Relaxed structures: Ga2SeS

A uniaxial stress strained a sheet of Ga2SeS along a shortest lattice vector. Positive strain is tensile. The atoms and the rest of the lattice relaxed, so that the only stress is the imposed one.

A sheet of Ga2SeS, -1% uniaxial strain along a shortest lattice vector, relaxed in PBE (GPAW):
4
Lattice="-1.847 -3.2389 0 3.694 0 0 0 0 17.7105" pbc="T T F"
S 1.847 -1.084 6.474
Ga 1.847 -3.237 7.534
Ga 1.847 -3.233 10.01
Se 1.847 -1.083 11.238

A sheet of Ga2SeS, +1% uniaxial strain along a shortest lattice vector, relaxed in PBE (GPAW):
4
Lattice="-1.8843 -3.2235 0 3.7686 0 0 0 0 17.7105" pbc="T T F"
S 1.884 -1.07 6.487
Ga 0 -0.002 7.533
Ga 0 -0.006 10.011
Se 1.884 -1.071 11.225

A sheet of Ga2SeS, +2% uniaxial strain along a shortest lattice vector, relaxed in PBE (GPAW):
4
Lattice="-1.903 -3.2156 0 3.8059 0 0 0 0 17.7105" pbc="T T F"
S 1.903 -1.063 6.494
Ga 0 -0.004 7.533
Ga 0 -0.011 10.011
Se 1.903 -1.065 11.218

A sheet of Ga2SeS, +2% uniaxial strain along a shortest lattice vector, other dimensions held, relaxed in PBE (GPAW):
4
Lattice="-1.903 -3.2314 0 3.8059 0 0 0 0 17.7105" pbc="T T F"
S 1.903 -1.07 6.498
Ga 0 -0.003 7.532
Ga 0 -0.009 10.011
Se 1.903 -1.072 11.214
